Relaxed structures: La2O3

Biaxial strain was applied to La2O3 in the (0001) plane. Positive strain is tensile. The atoms and the rest of the lattice relaxed, so that the only stress is the imposed one.

La2O3 (P-3m1), relaxed in revPBE (our DFT code):
{"group": "P-3m1", "cell": {"a": 3.957, "c": 6.261}, "sites": [["La", "2d", "1/3", "2/3", 0.2484], ["O", "1a", 0, 0, 0], ["O", "2d", "1/3", "2/3", 0.6451]]}

La2O3 (P-3m1), relaxed in PBE+D3(BJ) (SIESTA):
{"group": "P-3m1", "cell": {"a": 3.936, "c": 6.099}, "sites": [["La", "2d", "1/3", "2/3", 0.2454], ["O", "1a", 0, 0, 0], ["O", "2d", "1/3", "2/3", 0.6461]]}

La2O3 (P-3m1), -3% biaxial strain in the (0001) plane, relaxed in PBEsol (VASP):
{"group": "P-3m1", "cell": {"a": 3.787, "c": 6.269}, "sites": [["La", "2d", "1/3", "2/3", 0.246], ["O", "1a", 0, 0, 0], ["O", "2d", "1/3", "2/3", 0.6408]]}

La2O3 (P-3m1), -3% biaxial strain in the (0001) plane, relaxed in revPBE (our DFT code):
{"group": "P-3m1", "cell": {"a": 3.839, "c": 6.484}, "sites": [["La", "2d", "1/3", "2/3", 0.2473], ["O", "1a", 0, 0, 0], ["O", "2d", "1/3", "2/3", 0.6425]]}

La2O3 (P-3m1), -3% biaxial strain in the (0001) plane, relaxed in r2SCAN (our DFT code):
{"group": "P-3m1", "cell": {"a": 3.817, "c": 6.358}, "sites": [["La", "2d", "1/3", "2/3", 0.2464], ["O", "1a", 0, 0, 0], ["O", "2d", "1/3", "2/3", 0.6416]]}

La2O3 (P-3m1), -3% biaxial strain in the (0001) plane, relaxed in PBE+D3(BJ) (SIESTA):
{"group": "P-3m1", "cell": {"a": 3.818, "c": 6.322}, "sites": [["La", "2d", "1/3", "2/3", 0.2456], ["O", "1a", 0, 0, 0], ["O", "2d", "1/3", "2/3", 0.6408]]}

La2O3 (P-3m1), -1.5% biaxial strain in the (0001) plane, relaxed in PBEsol (VASP):
{"group": "P-3m1", "cell": {"a": 3.846, "c": 6.152}, "sites": [["La", "2d", "1/3", "2/3", 0.2458], ["O", "1a", 0, 0, 0], ["O", "2d", "1/3", "2/3", 0.6433]]}

La2O3 (P-3m1), -1.5% biaxial strain in the (0001) plane, relaxed in revPBE (our DFT code):
{"group": "P-3m1", "cell": {"a": 3.898, "c": 6.372}, "sites": [["La", "2d", "1/3", "2/3", 0.248], ["O", "1a", 0, 0, 0], ["O", "2d", "1/3", "2/3", 0.6439]]}

La2O3 (P-3m1), -1.5% biaxial strain in the (0001) plane, relaxed in r2SCAN (our DFT code):
{"group": "P-3m1", "cell": {"a": 3.876, "c": 6.242}, "sites": [["La", "2d", "1/3", "2/3", 0.2464], ["O", "1a", 0, 0, 0], ["O", "2d", "1/3", "2/3", 0.6438]]}

La2O3 (P-3m1), -1.5% biaxial strain in the (0001) plane, relaxed in PBE+D3(BJ) (SIESTA):
{"group": "P-3m1", "cell": {"a": 3.877, "c": 6.206}, "sites": [["La", "2d", "1/3", "2/3", 0.2456], ["O", "1a", 0, 0, 0], ["O", "2d", "1/3", "2/3", 0.6434]]}

La2O3 (P-3m1), +1.5% biaxial strain in the (0001) plane, relaxed in PBEsol (VASP):
{"group": "P-3m1", "cell": {"a": 3.963, "c": 5.918}, "sites": [["La", "2d", "1/3", "2/3", 0.2445], ["O", "1a", 0, 0, 0], ["O", "2d", "1/3", "2/3", 0.6489]]}

La2O3 (P-3m1), +1.5% biaxial strain in the (0001) plane, relaxed in revPBE (our DFT code):
{"group": "P-3m1", "cell": {"a": 4.017, "c": 6.152}, "sites": [["La", "2d", "1/3", "2/3", 0.2485], ["O", "1a", 0, 0, 0], ["O", "2d", "1/3", "2/3", 0.6464]]}

La2O3 (P-3m1), +1.5% biaxial strain in the (0001) plane, relaxed in r2SCAN (our DFT code):
{"group": "P-3m1", "cell": {"a": 3.994, "c": 6.008}, "sites": [["La", "2d", "1/3", "2/3", 0.2455], ["O", "1a", 0, 0, 0], ["O", "2d", "1/3", "2/3", 0.6486]]}

La2O3 (P-3m1), +1.5% biaxial strain in the (0001) plane, relaxed in PBE+D3(BJ) (SIESTA):
{"group": "P-3m1", "cell": {"a": 3.995, "c": 5.986}, "sites": [["La", "2d", "1/3", "2/3", 0.2446], ["O", "1a", 0, 0, 0], ["O", "2d", "1/3", "2/3", 0.649]]}

La2O3 (P-3m1), +3% biaxial strain in the (0001) plane, relaxed in PBEsol (VASP):
{"group": "P-3m1", "cell": {"a": 4.022, "c": 5.797}, "sites": [["La", "2d", "1/3", "2/3", 0.2433], ["O", "1a", 0, 0, 0], ["O", "2d", "1/3", "2/3", 0.6521]]}

La2O3 (P-3m1), +3% biaxial strain in the (0001) plane, relaxed in revPBE (our DFT code):
{"group": "P-3m1", "cell": {"a": 4.076, "c": 6.043}, "sites": [["La", "2d", "1/3", "2/3", 0.2483], ["O", "1a", 0, 0, 0], ["O", "2d", "1/3", "2/3", 0.648]]}

La2O3 (P-3m1), +3% biaxial strain in the (0001) plane, relaxed in r2SCAN (our DFT code):
{"group": "P-3m1", "cell": {"a": 4.053, "c": 5.887}, "sites": [["La", "2d", "1/3", "2/3", 0.2445], ["O", "1a", 0, 0, 0], ["O", "2d", "1/3", "2/3", 0.6513]]}

La2O3 (P-3m1), +3% biaxial strain in the (0001) plane, relaxed in PBE+D3(BJ) (SIESTA):
{"group": "P-3m1", "cell": {"a": 4.054, "c": 5.874}, "sites": [["La", "2d", "1/3", "2/3", 0.244], ["O", "1a", 0, 0, 0], ["O", "2d", "1/3", "2/3", 0.6518]]}

La2O3 (P-3m1), +3% biaxial strain in the (0001) plane, other dimensions held, relaxed in PBEsol (VASP):
{"group": "P-3m1", "cell": {"a": 4.022, "c": 6.036}, "sites": [["La", "2d", "1/3", "2/3", 0.2482], ["O", "1a", 0, 0, 0], ["O", "2d", "1/3", "2/3", 0.6468]]}

La2O3 (P-3m1), +3% biaxial strain in the (0001) plane, other dimensions held, relaxed in revPBE (our DFT code):
{"group": "P-3m1", "cell": {"a": 4.076, "c": 6.26}, "sites": [["La", "2d", "1/3", "2/3", 0.2519], ["O", "1a", 0, 0, 0], ["O", "2d", "1/3", "2/3", 0.6445]]}

La2O3 (P-3m1), +3% biaxial strain in the (0001) plane, other dimensions held, relaxed in r2SCAN (our DFT code):
{"group": "P-3m1", "cell": {"a": 4.053, "c": 6.127}, "sites": [["La", "2d", "1/3", "2/3", 0.2491], ["O", "1a", 0, 0, 0], ["O", "2d", "1/3", "2/3", 0.6465]]}

La2O3 (P-3m1), +3% biaxial strain in the (0001) plane, other dimensions held, relaxed in PBE+D3(BJ) (SIESTA):
{"group": "P-3m1", "cell": {"a": 4.054, "c": 6.099}, "sites": [["La", "2d", "1/3", "2/3", 0.248], ["O", "1a", 0, 0, 0], ["O", "2d", "1/3", "2/3", 0.6473]]}
